Relaxed structures: ScSiGeTaO8

In ScSiGeTaO8, one Ta atom in 4 was replaced by Zr or Nb. All runs used one cell of 48 atoms, in which the atoms and the lattice relaxed.

ScSiGeTaO8 (I-4m2), relaxed in r2SCAN (VASP):
{"group": "I-4m2", "cell": {"a": 6.556, "c": 6.053}, "sites": [["Ge", "2d", 0, 0.5, 0.75], ["O", "8i", 0, 0.1799, 0.3141], ["O", "8i", 0, 0.3018, 0.9394], ["Sc", "2c", 0, 0.5, 0.25], ["Si", "2b", 0, 0, 0.5], ["Ta", "2a", 0, 0, 0]]}

Zr substituting for Ta in ScSiGeTaO8 (I-4m2), 1 in 4, relaxed in r2SCAN (VASP):
{"group": "I-42m", "cell": {"a": 9.315, "c": 12.164}, "sites": [["Ge", "8i", 0.2481, 0.2481, 0.374], ["O", "8i", 0.0905, 0.0905, 0.6559], ["O", "8i", 0.0924, 0.0924, 0.1642], ["O", "8i", 0.1484, 0.1484, 0.4673], ["O", "8i", 0.1569, 0.1569, 0.9712], ["O", "16j", 0.0886, 0.4094, 0.5927], ["O", "16j", 0.1494, 0.349, 0.7803], ["Sc", "8i", 0.249, 0.249, 0.1237], ["Si", "4c", 0, 0.5, 0], ["Si", "4e", 0, 0, 0.2522], ["Ta", "2b", 0, 0, 0.5], ["Ta", "4d", 0, 0.5, 0.25], ["Zr", "2a", 0, 0, 0]]}

Zr substituting for Ta in ScSiGeTaO8 (I-4m2), 1 in 4, relaxed in PBEsol (VASP):
{"group": "I-42m", "cell": {"a": 9.306, "c": 12.139}, "sites": [["Ge", "8i", 0.2483, 0.2483, 0.3741], ["O", "8i", 0.0906, 0.0906, 0.6548], ["O", "8i", 0.0926, 0.0926, 0.163], ["O", "8i", 0.1488, 0.1488, 0.4684], ["O", "8i", 0.1569, 0.1569, 0.9723], ["O", "16j", 0.0887, 0.4092, 0.5939], ["O", "16j", 0.1496, 0.3484, 0.7792], ["Sc", "8i", 0.249, 0.249, 0.1238], ["Si", "4c", 0, 0.5, 0], ["Si", "4e", 0, 0, 0.2521], ["Ta", "2b", 0, 0, 0.5], ["Ta", "4d", 0, 0.5, 0.25], ["Zr", "2a", 0, 0, 0]]}

Nb substituting for Ta in ScSiGeTaO8 (I-4m2), 1 in 4, relaxed in r2SCAN (VASP):
{"group": "I-42m", "cell": {"a": 9.271, "c": 12.111}, "sites": [["Ge", "8i", 0.2499, 0.2499, 0.875], ["Nb", "2a", 0, 0, 0], ["O", "8i", 0.09, 0.09, 0.6568], ["O", "8i", 0.0902, 0.0902, 0.1578], ["O", "8i", 0.1508, 0.1508, 0.9698], ["O", "8i", 0.151, 0.151, 0.4697], ["O", "16j", 0.09, 0.41, 0.5929], ["O", "16j", 0.1507, 0.3489, 0.7803], ["Sc", "8i", 0.25, 0.25, 0.125], ["Si", "4c", 0, 0.5, 0], ["Si", "4e", 0, 0, 0.2502], ["Ta", "2b", 0, 0, 0.5], ["Ta", "4d", 0, 0.5, 0.25]]}

Nb substituting for Ta in ScSiGeTaO8 (I-4m2), 1 in 4, relaxed in PBEsol (VASP):
{"group": "I-42m", "cell": {"a": 9.262, "c": 12.089}, "sites": [["Ge", "8i", 0.2498, 0.2498, 0.875], ["Nb", "2a", 0, 0, 0], ["O", "8i", 0.0901, 0.0901, 0.6556], ["O", "8i", 0.0903, 0.0903, 0.1565], ["O", "8i", 0.151, 0.151, 0.9709], ["O", "8i", 0.1514, 0.1514, 0.4708], ["O", "16j", 0.0901, 0.4099, 0.0941], ["O", "16j", 0.151, 0.3485, 0.7792], ["Sc", "8i", 0.25, 0.25, 0.125], ["Si", "4c", 0, 0.5, 0], ["Si", "4e", 0, 0, 0.2502], ["Ta", "2b", 0, 0, 0.5], ["Ta", "4d", 0, 0.5, 0.25]]}
